Relaxed structures: CoFe3

Biaxial strain was applied to CoFe3 in the (001) plane. Positive strain is tensile. The atoms and the rest of the lattice relaxed, so that the only stress is the imposed one.

CoFe3 (P4/mmm), -1.5% biaxial strain in the (001) plane, spin-polarized, relaxed in PBEsol (VASP):
{"group": "P4/mmm", "cell": {"a": 2.754, "c": 5.724}, "sites": [["Co", "1d", 0.5, 0.5, 0.5], ["Fe", "1c", 0.5, 0.5, 0], ["Fe", "2g", 0, 0, 0.2513]]}

CoFe3 (P4/mmm), -0.75% biaxial strain in the (001) plane, spin-polarized, relaxed in PBEsol (VASP):
{"group": "P4/mmm", "cell": {"a": 2.775, "c": 5.673}, "sites": [["Co", "1d", 0.5, 0.5, 0.5], ["Fe", "1c", 0.5, 0.5, 0], ["Fe", "2g", 0, 0, 0.2512]]}

CoFe3 (P4/mmm), +0.75% biaxial strain in the (001) plane, spin-polarized, relaxed in PBEsol (VASP):
{"group": "P4/mmm", "cell": {"a": 2.817, "c": 5.575}, "sites": [["Co", "1d", 0.5, 0.5, 0.5], ["Fe", "1c", 0.5, 0.5, 0], ["Fe", "2g", 0, 0, 0.2511]]}

CoFe3 (P4/mmm), +1.5% biaxial strain in the (001) plane, spin-polarized, relaxed in PBEsol (VASP):
{"group": "P4/mmm", "cell": {"a": 2.838, "c": 5.533}, "sites": [["Co", "1d", 0.5, 0.5, 0.5], ["Fe", "1c", 0.5, 0.5, 0], ["Fe", "2g", 0, 0, 0.2511]]}

CoFe3 (P4/mmm), +1.5% biaxial strain in the (001) plane, other dimensions held, spin-polarized, relaxed in PBEsol (VASP):
{"group": "P4/mmm", "cell": {"a": 2.838, "c": 5.624}, "sites": [["Co", "1d", 0.5, 0.5, 0.5], ["Fe", "1c", 0.5, 0.5, 0], ["Fe", "2g", 0, 0, 0.2515]]}
